Crystal record: Co10FeCu (Cm)

This crystal was derived from Co5Ni (Amm2) by replacing 50% of the Ni by Cu in an ordered pattern, then replacing Ni by Fe.

Method
The geometry is from PBEsol (VASP, 500 eV cutoff) under symmetry constraints. Single-point runs followed with r2SCAN (VASP). Values from the machine-learned potential PET-OMat-S follow a separate relaxation.

Computing times, on virtual CPUs of a shared Intel Xeon server
Method | k-points | One run
PBEsol (VASP) | 8×8×5 | not given
r2SCAN (VASP) | 8×8×5 | not given
PET-OMat-S | n/a | under 1 s on 1 CPU
PBEsol+DMFT (w2dynamics) | 8×8×6 | 24 min on 16 CPUs
One run is the wall time to compute the 12-atom cell from scratch, at fixed geometry with those k-points, plus any analysis of its bands, orbitals and charges, which differs between methods. DMFT's k-points and times are for primitive cells, which can have fewer atoms, and one run covers its bands and all the iterations of its loop.

The density of states is a broadened average over interpolated bands, and can be 20% or more from the value at the Fermi level itself. The spins were started parallel, and another order may lie lower.

Structure
Monoclinic, Cm (No. 8), with a = 4.938 Å, b = 7.984 Å, c = 6.499 Å, β = 101.1°
Co 4b (0.250, 0.251, 0.003), 4b (0.084, 0.250, 0.335), 4b (0.417, 0.250, 0.670), 2a (0.694, 0, 0.782), 2a (0.196, 0, 0.783), 2a (0.527, 0, 0.110), 2a (0.028, 0, 0.109)
Cu 2a (0.862, 0, 0.446)
Fe 2a (0.361, 0, 0.441)

Properties
Property | PBEsol | PET-OMat-S | r2SCAN
Formation energy (eV/atom) | 0.050 | 0.042 | n/a
Spin moment per atom (μB) | 1.50 | n/a | 1.69
Volume per atom (Å³) | 10.48 | 10.91 | n/a
Bulk modulus (GPa) | n/a | 124 | n/a
Density of states within 0.4 eV of E_F (states/eV per atom) | 1.04 | n/a | 0.79

It has no band gap in PBEsol, and the states at the Fermi level are mainly Co d. Dynamical mean-field theory (PBEsol+DMFT in w2dynamics; U = 7.3 eV and J = 0.88 eV on Co d; U = 6.6 eV and J = 0.82 eV on Fe d) describes the paramagnet at 600 K. Such results depend on U and J. The paramagnet is a metal whose quasiparticles are damped, so its mass enhancement is rough. It has a mass enhancement of 2.2 and unscreened d moments of up to 1.6 μB.

Stability
At 0 K, PET-OMat-S finds no imaginary vibration in a supercell of 48 atoms. In PBEsol it is unstable against its elements.